Computed properties of MgScZnGa (Pmmm)

This crystal was built from MgTiZnGa (Pmmm) by replacing Ti by Sc.

The geometry is from r2SCAN (our DFT code, 500 eV cutoff) under symmetry constraints. Values from the hybrid HSE06 (our DFT code), PBEsol (our DFT code) and the machine-learned potential PET-OMat-S follow a separate relaxation.

Computing times, on virtual CPUs of a shared Intel Xeon server
Method | k-points | One run
r2SCAN (our DFT code) | 9×9×8 | 78 s on 1 CPU
PBEsol (our DFT code) | 9×9×8 | 45 s on 1 CPU
SCAN+rVV10 (VASP) | 9×9×8 | not given
r2SCAN+SOC (our DFT code) | 9×9×8 | 2.1 min on 1 CPU
HSE06 (our DFT code) | 7×7×7 | 76 s on 2 CPUs
HISS (our DFT code) | 7×7×7 | 74 s on 2 CPUs
PET-OMat-S | n/a | under 1 s on 1 CPU
One run is the wall time to compute the 4-atom cell from scratch, at fixed geometry with those k-points, plus any analysis of its bands, orbitals and charges, which differs between methods.

A machine-learned potential finds that this structure, once disturbed, distorts and gains at least 13 meV per atom. The Fermi velocity is from interpolated bands, which at times puts it 10 to 20% too low. HSE06 tends to make a metal's bands too wide and its moments too large, so a GGA is often nearer to measurement. The density of states is a broadened average over interpolated bands, and can be 20% or more from the value at the Fermi level itself.

Property | r2SCAN | HSE06 | PBEsol | PET-OMat-S
Formation energy (eV/atom) | −0.403 | −0.391 | −0.389 | −0.373
Volume per atom (Å³) | 18.02 | 18.33 | 17.68 | 18.46
Bulk modulus (GPa) | n/a | 69 | 72 | 65
Density of states at E_F (states/eV per atom) | 0.34 | 0.28 | 0.36 | n/a
Shear modulus (GPa) | n/a | n/a | 45 | 43
Debye temperature from elasticity (K) | n/a | n/a | 386 | 380
Highest phonon at Γ (cm⁻¹) | 279 | 280 | 277 | 268
Mean Fermi velocity (10⁵ m/s) | 7.2 | 8.6 | 6.7 | n/a

It has no band gap in r2SCAN. It has none in HSE06 or HISS either.

At 0 K, r2SCAN finds no imaginary vibration at the zone centre, though PET-OMat-S finds it unstable, with imaginary vibration in a supercell of 32 atoms (down to 72i cm⁻¹).

The crystal is orthorhombic (Pmmm). Its primitive cell in extended XYZ format, in Å:
4
Lattice="3.5545 0 0 0 4.4638 0 0 0 4.542" pbc="T T T"
Mg 0 0 0
Sc 0 2.232 2.271
Zn 1.777 2.232 0
Ga 1.777 0 2.271